Relaxed structures: NiZrGeAs

Films of NiZrGeAs with (100) faces were cut to different thicknesses. Each has the bulk's composition, and bare surfaces. Indices refer to the conventional cell of the ordered crystal (P4/nmm). The in-plane lattice was held at the bulk's, and all atoms relaxed.

The (100) surface of NiZrGeAs (P4/nmm), 3.7 Å film, relaxed in r2SCAN:
8
Lattice="3.7308 0 0 0 9.2503 0 0 0 14.8561" pbc="T T F"
As 1.865 8.937 5.961
Ni 0 0.907 6.546
Ge 0 4.071 6.861
Zr 0 7.205 6.975
Zr 1.865 2.045 7.881
Ge 1.865 5.179 7.995
Ni 1.865 8.343 8.31
As 0 0.313 8.895

The (100) surface of NiZrGeAs (P4/nmm), 3.7 Å film, relaxed in PBEsol:
8
Lattice="3.7129 0 0 0 9.1128 0 0 0 14.8561" pbc="T T F"
As 1.856 8.913 5.984
Ni 0 1.031 6.596
Zr 0 7.091 6.826
Ge 0 3.915 6.896
Zr 1.856 2.022 8.03
Ge 1.856 5.197 7.96
Ni 1.856 8.081 8.26
As 0 0.2 8.872

The (100) surface of NiZrGeAs (P4/nmm), 3.7 Å film, relaxed in r2SCAN+rVV10:
8
Lattice="3.7204 0 0 0 9.2138 0 0 0 14.8561" pbc="T T F"
As 1.86 8.929 5.965
Ni 0 0.937 6.558
Ge 0 4.046 6.855
Zr 0 7.167 6.939
Zr 1.86 2.046 7.917
Ge 1.86 5.168 8.001
Ni 1.86 8.277 8.298
As 0 0.284 8.891

The (100) surface of NiZrGeAs (P4/nmm), 5.6 Å film, relaxed in r2SCAN:
12
Lattice="3.7308 0 0 0 9.2503 0 0 0 16.7122" pbc="T T F"
As 1.865 8.005 6.274
Ge 0 4.503 6.474
Zr 1.865 2.261 6.588
Ni 0 9.239 6.729
As 0 1.681 8.356
Ge 1.865 4.598 8.356
Zr 0 6.844 8.356
Ni 1.865 9.156 8.356
Ni 0 9.239 9.983
Zr 1.865 2.261 10.125
Ge 0 4.503 10.238
As 1.865 8.005 10.438

The (100) surface of NiZrGeAs (P4/nmm), 5.6 Å film, relaxed in PBEsol:
12
Lattice="3.7129 0 0 0 9.1128 0 0 0 16.7122" pbc="T T F"
As 1.856 7.839 6.29
Ge 0 4.44 6.473
Zr 1.856 2.216 6.587
Ni 0 0.002 6.718
As 0 1.684 8.356
Ge 1.856 4.536 8.356
Zr 0 6.785 8.356
Ni 1.856 9.026 8.356
Ni 0 0.002 9.995
Zr 1.856 2.216 10.125
Ge 0 4.44 10.239
As 1.856 7.839 10.422

The (100) surface of NiZrGeAs (P4/nmm), 5.6 Å film, relaxed in r2SCAN+rVV10:
12
Lattice="3.7204 0 0 0 9.2138 0 0 0 16.7122" pbc="T T F"
As 1.86 7.964 6.276
Ge 0 4.489 6.474
Zr 1.86 2.249 6.584
Ni 0 9.205 6.729
As 0 1.677 8.356
Ge 1.86 4.58 8.356
Zr 0 6.824 8.356
Ni 1.86 9.122 8.356
Ni 0 9.205 9.983
Zr 1.86 2.249 10.129
Ge 0 4.489 10.238
As 1.86 7.964 10.436

The (100) surface of NiZrGeAs (P4/nmm), 7.4 Å film, relaxed in r2SCAN:
16
Lattice="3.7308 0 0 0 9.2503 0 0 0 18.5683" pbc="T T F"
As 1.865 8.216 6.206
Ge 0 4.513 6.452
Zr 1.865 2.299 6.743
Ni 0 0.113 6.755
Zr 0 6.851 8.104
Ge 1.865 4.619 8.227
Ni 1.865 0.009 8.381
As 0 1.623 8.539
As 1.865 7.627 10.029
Ni 0 9.241 10.188
Ge 0 4.631 10.342
Zr 1.865 2.399 10.465
Zr 0 6.952 11.825
Ni 1.865 9.138 11.813
Ge 1.865 4.737 12.116
As 0 1.034 12.362

The (100) surface of NiZrGeAs (P4/nmm), 7.4 Å film, relaxed in PBEsol:
16
Lattice="3.7129 0 0 0 9.1128 0 0 0 18.5683" pbc="T T F"
As 1.856 8.023 6.243
Ge 0 4.46 6.463
Zr 1.856 2.252 6.73
Ni 0 0.104 6.751
Zr 0 6.77 8.141
Ge 1.856 4.548 8.254
Ni 1.856 0.009 8.39
As 0 1.631 8.521
As 1.856 7.482 10.047
Ni 0 9.104 10.178
Ge 0 4.565 10.314
Zr 1.856 2.342 10.427
Zr 0 6.861 11.838
Ni 1.856 9.009 11.818
Ge 1.856 4.653 12.105
As 0 1.09 12.325

The (100) surface of NiZrGeAs (P4/nmm), 7.4 Å film, relaxed in r2SCAN+rVV10:
16
Lattice="3.7204 0 0 0 9.2138 0 0 0 18.5683" pbc="T T F"
As 1.86 8.17 6.214
Ge 0 4.499 6.456
Zr 1.86 2.286 6.737
Ni 0 0.112 6.759
Zr 0 6.827 8.112
Ge 1.86 4.598 8.234
Ni 1.86 0.011 8.384
As 0 1.621 8.537
As 1.86 7.593 10.031
Ni 0 9.203 10.184
Ge 0 4.616 10.334
Zr 1.86 2.387 10.457
Zr 0 6.928 11.832
Ni 1.86 9.102 11.809
Ge 1.86 4.715 12.112
As 0 1.044 12.354
